Relaxed structures: SrGeP2

In SrGeP2, one Sr atom in 8 was replaced by Na, Ba or La. All runs used one cell of 32 atoms, in which the atoms and the lattice relaxed.

SrGeP2 (I-42d), relaxed in r2SCAN:
{"group": "I-42d", "cell": {"a": 6.961, "c": 8.028}, "sites": [["Ge", "4b", 0, 0, 0.5], ["P", "8d", 0.1668, 0.25, 0.625], ["Sr", "4a", 0, 0, 0]]}

SrGeP2 (I-42d), relaxed in r2SCAN+SOC:
{"group": "I-42d", "cell": {"a": 6.961, "c": 8.027}, "sites": [["Ge", "4b", 0, 0, 0.5], ["P", "8d", 0.1668, 0.25, 0.625], ["Sr", "4a", 0, 0, 0]]}

SrGeP2 (I-42d), relaxed in PBE0:
{"group": "I-42d", "cell": {"a": 6.935, "c": 8.069}, "sites": [["Ge", "4b", 0, 0, 0.5], ["P", "8d", 0.167, 0.25, 0.625], ["Sr", "4a", 0, 0, 0]]}

Na substituting for Sr in SrGeP2 (I-42d), 1 in 8, relaxed in r2SCAN:
{"group": "I-4", "cell": {"a": 9.831, "c": 15.871}, "sites": [["Ge", "4e", 0, 0, 0.2524], ["Ge", "4f", 0, 0.5, 0.5015], ["Ge", "8g", 0.2481, 0.75, 0.8747], ["Na", "2a", 0, 0, 0], ["P", "8g", 0.0372, 0.2086, 0.6833], ["P", "8g", 0.0426, 0.7144, 0.942], ["P", "8g", 0.0428, 0.7077, 0.4373], ["P", "8g", 0.0467, 0.2118, 0.1955], ["Sr", "2b", 0, 0, 0.5], ["Sr", "2c", 0, 0.5, 0.25], ["Sr", "2d", 0, 0.5, 0.75], ["Sr", "8g", 0.24, 0.7532, 0.12]]}

Na substituting for Sr in SrGeP2 (I-42d), 1 in 8, relaxed in PBEsol:
{"group": "I-4", "cell": {"a": 9.813, "c": 15.412}, "sites": [["Ge", "4e", 0, 0, 0.2522], ["Ge", "4f", 0, 0.5, 0.5015], ["Ge", "8g", 0.248, 0.7497, 0.8748], ["Na", "2a", 0, 0, 0], ["P", "8g", 0.0355, 0.2102, 0.6832], ["P", "8g", 0.0406, 0.7158, 0.9422], ["P", "8g", 0.0408, 0.7095, 0.4371], ["P", "8g", 0.0461, 0.214, 0.1967], ["Sr", "2b", 0, 0, 0.5], ["Sr", "2c", 0, 0.5, 0.25], ["Sr", "2d", 0, 0.5, 0.75], ["Sr", "8g", 0.24, 0.753, 0.1215]]}

Na substituting for Sr in SrGeP2 (I-42d), 1 in 8, relaxed in r2SCAN+SOC:
{"group": "I-4", "cell": {"a": 9.831, "c": 15.871}, "sites": [["Ge", "4e", 0, 0, 0.2524], ["Ge", "4f", 0, 0.5, 0.5015], ["Ge", "8g", 0.2481, 0.7501, 0.8746], ["Na", "2a", 0, 0, 0], ["P", "8g", 0.0373, 0.2086, 0.6832], ["P", "8g", 0.0426, 0.7144, 0.942], ["P", "8g", 0.0428, 0.7077, 0.4373], ["P", "8g", 0.0467, 0.2117, 0.1955], ["Sr", "2b", 0, 0, 0.5], ["Sr", "2c", 0, 0.5, 0.25], ["Sr", "2d", 0, 0.5, 0.75], ["Sr", "8g", 0.24, 0.7532, 0.1199]]}

Na substituting for Sr in SrGeP2 (I-42d), 1 in 8, relaxed in HSE06:
{"group": "I-4", "cell": {"a": 9.803, "c": 15.947}, "sites": [["Ge", "4e", 0, 0, 0.253], ["Ge", "4f", 0, 0.5, 0.5015], ["Ge", "8g", 0.2478, 0.7502, 0.8746], ["Na", "2a", 0, 0, 0], ["P", "8g", 0.0368, 0.2087, 0.6825], ["P", "8g", 0.0423, 0.7145, 0.9422], ["P", "8g", 0.043, 0.7077, 0.4372], ["P", "8g", 0.0469, 0.2119, 0.1961], ["Sr", "2b", 0, 0, 0.5], ["Sr", "2c", 0, 0.5, 0.25], ["Sr", "2d", 0, 0.5, 0.75], ["Sr", "8g", 0.2394, 0.753, 0.1197]]}

Ba substituting for Sr in SrGeP2 (I-42d), 1 in 8, relaxed in r2SCAN:
{"group": "I-4", "cell": {"a": 9.887, "c": 16.067}, "sites": [["Ba", "2a", 0, 0, 0], ["Ge", "4e", 0, 0, 0.2498], ["Ge", "4f", 0, 0.5, 0.5018], ["Ge", "8g", 0.2488, 0.7499, 0.3757], ["P", "8g", 0.039, 0.7028, 0.9315], ["P", "8g", 0.0409, 0.7077, 0.4384], ["P", "8g", 0.0431, 0.2092, 0.1883], ["P", "8g", 0.0437, 0.2071, 0.688], ["Sr", "2b", 0, 0, 0.5], ["Sr", "2c", 0, 0.5, 0.25], ["Sr", "2d", 0, 0.5, 0.75], ["Sr", "8g", 0.2477, 0.2481, 0.3696]]}

Ba substituting for Sr in SrGeP2 (I-42d), 1 in 8, relaxed in PBEsol:
{"group": "I-4", "cell": {"a": 9.866, "c": 15.608}, "sites": [["Ba", "2a", 0, 0, 0], ["Ge", "4e", 0, 0, 0.2499], ["Ge", "4f", 0, 0.5, 0.502], ["Ge", "8g", 0.2488, 0.7495, 0.3758], ["P", "8g", 0.0374, 0.7048, 0.9313], ["P", "8g", 0.0395, 0.7094, 0.4389], ["P", "8g", 0.0409, 0.2108, 0.1882], ["P", "8g", 0.042, 0.2089, 0.6878], ["Sr", "2b", 0, 0, 0.5], ["Sr", "2c", 0, 0.5, 0.25], ["Sr", "2d", 0, 0.5, 0.75], ["Sr", "8g", 0.2475, 0.2481, 0.3705]]}

Ba substituting for Sr in SrGeP2 (I-42d), 1 in 8, relaxed in r2SCAN+SOC:
{"group": "I-4", "cell": {"a": 9.887, "c": 16.067}, "sites": [["Ba", "2a", 0, 0, 0], ["Ge", "4e", 0, 0, 0.2498], ["Ge", "4f", 0, 0.5, 0.5019], ["Ge", "8g", 0.2488, 0.7499, 0.3757], ["P", "8g", 0.0391, 0.7028, 0.9314], ["P", "8g", 0.041, 0.7077, 0.4385], ["P", "8g", 0.0431, 0.2092, 0.1882], ["P", "8g", 0.0437, 0.2071, 0.688], ["Sr", "2b", 0, 0, 0.5], ["Sr", "2c", 0, 0.5, 0.25], ["Sr", "2d", 0, 0.5, 0.75], ["Sr", "8g", 0.2476, 0.2481, 0.3697]]}

Ba substituting for Sr in SrGeP2 (I-42d), 1 in 8, relaxed in PBE0:
{"group": "I-4", "cell": {"a": 9.849, "c": 16.149}, "sites": [["Ba", "2a", 0, 0, 0], ["Ge", "4e", 0, 0, 0.2496], ["Ge", "4f", 0, 0.5, 0.5019], ["Ge", "8g", 0.2487, 0.7499, 0.3758], ["P", "8g", 0.0387, 0.7029, 0.9312], ["P", "8g", 0.0405, 0.7077, 0.4383], ["P", "8g", 0.043, 0.2092, 0.1881], ["P", "8g", 0.0439, 0.2072, 0.6883], ["Sr", "2b", 0, 0, 0.5], ["Sr", "2c", 0, 0.5, 0.25], ["Sr", "2d", 0, 0.5, 0.75], ["Sr", "8g", 0.2477, 0.2479, 0.3687]]}

Ba substituting for Sr in SrGeP2 (I-42d), 1 in 8, relaxed in HSE06:
{"group": "I-4", "cell": {"a": 9.857, "c": 16.148}, "sites": [["Ba", "2a", 0, 0, 0], ["Ge", "4e", 0, 0, 0.2497], ["Ge", "4f", 0, 0.5, 0.502], ["Ge", "8g", 0.2487, 0.7499, 0.3758], ["P", "8g", 0.0386, 0.703, 0.9312], ["P", "8g", 0.0405, 0.7077, 0.4384], ["P", "8g", 0.043, 0.2093, 0.1882], ["P", "8g", 0.0439, 0.2073, 0.6883], ["Sr", "2b", 0, 0, 0.5], ["Sr", "2c", 0, 0.5, 0.25], ["Sr", "2d", 0, 0.5, 0.75], ["Sr", "8g", 0.2477, 0.2479, 0.3686]]}

La substituting for Sr in SrGeP2 (I-42d), 1 in 8, relaxed in r2SCAN:
{"group": "I-4", "cell": {"a": 9.849, "c": 15.956}, "sites": [["Ge", "4e", 0, 0, 0.2467], ["Ge", "4f", 0, 0.5, 0.0011], ["Ge", "8g", 0.2492, 0.2492, 0.6258], ["La", "2a", 0, 0, 0], ["P", "8g", 0.0354, 0.2052, 0.1787], ["P", "8g", 0.0402, 0.2085, 0.6901], ["P", "8g", 0.0407, 0.7086, 0.4367], ["P", "8g", 0.046, 0.7135, 0.9423], ["Sr", "2b", 0, 0, 0.5], ["Sr", "2c", 0, 0.5, 0.25], ["Sr", "2d", 0, 0.5, 0.75], ["Sr", "8g", 0.2458, 0.7465, 0.6181]]}

La substituting for Sr in SrGeP2 (I-42d), 1 in 8, relaxed in PBEsol:
{"group": "I-4", "cell": {"a": 9.83, "c": 15.473}, "sites": [["Ge", "4e", 0, 0, 0.2453], ["Ge", "4f", 0, 0.5, 0.0013], ["Ge", "8g", 0.2481, 0.2491, 0.626], ["La", "2a", 0, 0, 0], ["P", "8g", 0.0336, 0.2063, 0.1762], ["P", "8g", 0.0381, 0.7102, 0.4356], ["P", "8g", 0.0384, 0.2102, 0.6913], ["P", "8g", 0.0448, 0.7153, 0.943], ["Sr", "2b", 0, 0, 0.5], ["Sr", "2c", 0, 0.5, 0.25], ["Sr", "2d", 0, 0.5, 0.75], ["Sr", "8g", 0.2452, 0.7454, 0.6184]]}

La substituting for Sr in SrGeP2 (I-42d), 1 in 8, relaxed in r2SCAN+SOC:
{"group": "I-4", "cell": {"a": 9.849, "c": 15.958}, "sites": [["Ge", "4e", 0, 0, 0.2467], ["Ge", "4f", 0, 0.5, 0.0011], ["Ge", "8g", 0.2492, 0.2492, 0.6258], ["La", "2a", 0, 0, 0], ["P", "8g", 0.0355, 0.2052, 0.1788], ["P", "8g", 0.0402, 0.2085, 0.6901], ["P", "8g", 0.0407, 0.7086, 0.4366], ["P", "8g", 0.046, 0.7135, 0.9424], ["Sr", "2b", 0, 0, 0.5], ["Sr", "2c", 0, 0.5, 0.25], ["Sr", "2d", 0, 0.5, 0.75], ["Sr", "8g", 0.2459, 0.7465, 0.6181]]}

La substituting for Sr in SrGeP2 (I-42d), 1 in 8, relaxed in HSE06:
{"group": "I-4", "cell": {"a": 9.819, "c": 16.028}, "sites": [["Ge", "4e", 0, 0, 0.2457], ["Ge", "4f", 0, 0.5, 0.0016], ["Ge", "8g", 0.2483, 0.2491, 0.626], ["La", "2a", 0, 0, 0], ["P", "8g", 0.0347, 0.2046, 0.1767], ["P", "8g", 0.0396, 0.2082, 0.6903], ["P", "8g", 0.0406, 0.709, 0.4365], ["P", "8g", 0.0457, 0.7124, 0.9418], ["Sr", "2b", 0, 0, 0.5], ["Sr", "2c", 0, 0.5, 0.25], ["Sr", "2d", 0, 0.5, 0.75], ["Sr", "8g", 0.2453, 0.7466, 0.6165]]}
